Relaxed structures: ScAlO3

A uniaxial stress strained ScAlO3 along [11-20]. Positive strain is tensile. Indices refer to the conventional cell of the ordered crystal (R3c). The atoms and the rest of the lattice relaxed, so that the only stress is the imposed one.

ScAlO3 (R3c), +1.2% uniaxial strain along [11-20], relaxed in PBE (VASP):
{"group": "Cc", "cell": {"a": 8.811, "b": 5.173, "c": 5.323, "beta": 123.65}, "sites": [["Al", "4a", 0.3994, 0.2502, 0.9461], ["O", "4a", 0.1547, 0.1373, 0.7351], ["O", "4a", 0.359, 0.4328, 0.2363], ["O", "4a", 0.4722, 0.045, 0.7363], ["Sc", "4a", 0.1147, 0.2486, 0.0962]]}

ScAlO3 (R3c), +2.4% uniaxial strain along [11-20], relaxed in PBE (VASP):
{"group": "Cc", "cell": {"a": 8.772, "b": 5.234, "c": 5.313, "beta": 123.69}, "sites": [["Al", "4a", 0.3998, 0.2504, 0.9456], ["O", "4a", 0.1546, 0.1375, 0.7342], ["O", "4a", 0.3588, 0.4324, 0.2367], ["O", "4a", 0.4725, 0.0446, 0.7366], ["Sc", "4a", 0.1143, 0.2474, 0.0968]]}

ScAlO3 (R3c), +3.6% uniaxial strain along [11-20], relaxed in PBE (VASP):
{"group": "Cc", "cell": {"a": 8.736, "b": 5.295, "c": 5.303, "beta": 123.74}, "sites": [["Al", "4a", 0.4002, 0.2506, 0.9451], ["O", "4a", 0.1544, 0.1379, 0.7333], ["O", "4a", 0.3587, 0.4319, 0.2372], ["O", "4a", 0.4728, 0.0444, 0.7368], ["Sc", "4a", 0.1139, 0.2462, 0.0975]]}

ScAlO3 (R3c), +3.6% uniaxial strain along [11-20], other dimensions held, relaxed in PBE (VASP):
{"group": "Cc", "cell": {"a": 8.853, "b": 5.295, "c": 5.333, "beta": 123.6}, "sites": [["Al", "4a", 0.3993, 0.2506, 0.9444], ["O", "4a", 0.1547, 0.1367, 0.735], ["O", "4a", 0.3589, 0.4307, 0.2382], ["O", "4a", 0.4737, 0.0451, 0.7381], ["Sc", "4a", 0.1134, 0.2474, 0.0943]]}
